Tetragonal Ti4WCu3 from first principles

This crystal was derived from Ti4MoCu3 (P4/mmm) by replacing Mo by W.

The geometry is from r2SCAN (VASP, 500 eV cutoff) under symmetry constraints. Single-point runs followed with PBEsol+SOC (VASP). Values from PBEsol (VASP) and the machine-learned potential MACE-MPA-0 follow a separate relaxation.

Computing times, on virtual CPUs of a shared Intel Xeon server
Method | k-points | One run
r2SCAN (VASP) | 11×11×3 | not given
r2SCAN (GPAW) | 11×11×3 | 4.5 min on 8 CPUs
PBEsol (VASP) | 11×11×3 | not given
PBEsol+SOC (VASP) | 11×11×3 | not given
MS1 (VASP) | 11×11×3 | not given
MACE-MPA-0 | n/a | under 1 s on 1 CPU
PBEsol+DMFT (w2dynamics) | 12×12×4 | not given
One run is the wall time to compute the 8-atom cell from scratch, at fixed geometry with those k-points, plus any analysis of its bands, orbitals and charges, which differs between methods. DMFT's k-points and times are for primitive cells, which can have fewer atoms, and one run covers its bands and all the iterations of its loop.

r2SCAN tends to overstate a metal's moments. The density of states is a broadened average over interpolated bands, and can be 20% or more from the value at the Fermi level itself. Bulk Ti4WCu3 was computed with parallel spins. At its relaxed geometry under PBEsol, one antiparallel start ends about 35 meV per magnetic atom higher, and no other order was tried. That test may not hold for r2SCAN, which finds much larger moments.

Property | r2SCAN | PBEsol | PBEsol+SOC | MACE-MPA-0
Formation energy (eV/atom) | −0.063 | −0.050 | n/a | −0.063
Spin moment per atom (μB) | 0.30 | 0.23 | 0.25 | n/a
Volume per atom (Å³) | 14.88 | 14.49 | n/a | 14.98
Bulk modulus (GPa) | n/a | n/a | n/a | 124
Density of states at E_F (states/eV per atom) | 0.77 | 1.00 | 1.00 | n/a

It has no band gap in r2SCAN. Dynamical mean-field theory (PBEsol+DMFT in w2dynamics; U = 3.7 eV and J = 0.57 eV on Ti d) describes the paramagnet at 600 K. Such results depend on U and J. The paramagnet is a metal whose quasiparticles are damped, so its mass enhancement is rough. It has a mass enhancement of 1.4 and no large unscreened d moment.

At 0 K, MACE-MPA-0 finds it unstable, with imaginary vibration in a supercell of 32 atoms (down to 55i cm⁻¹).

data_Ti4WCu3
_symmetry_space_group_name_H-M 'P4/mmm'
_symmetry_Int_Tables_number 123
_cell_length_a 3.131
_cell_length_b 3.131
_cell_length_c 12.141
_cell_angle_alpha 90
_cell_angle_beta 90
_cell_angle_gamma 90
loop_
_atom_site_label
_atom_site_fract_x
_atom_site_fract_y
_atom_site_fract_z
Ti1 0 0 0.1259
Ti2 0 0 0.378
Cu1 0.5 0.5 0.5
Cu2 0.5 0.5 0.2509
W1 0.5 0.5 0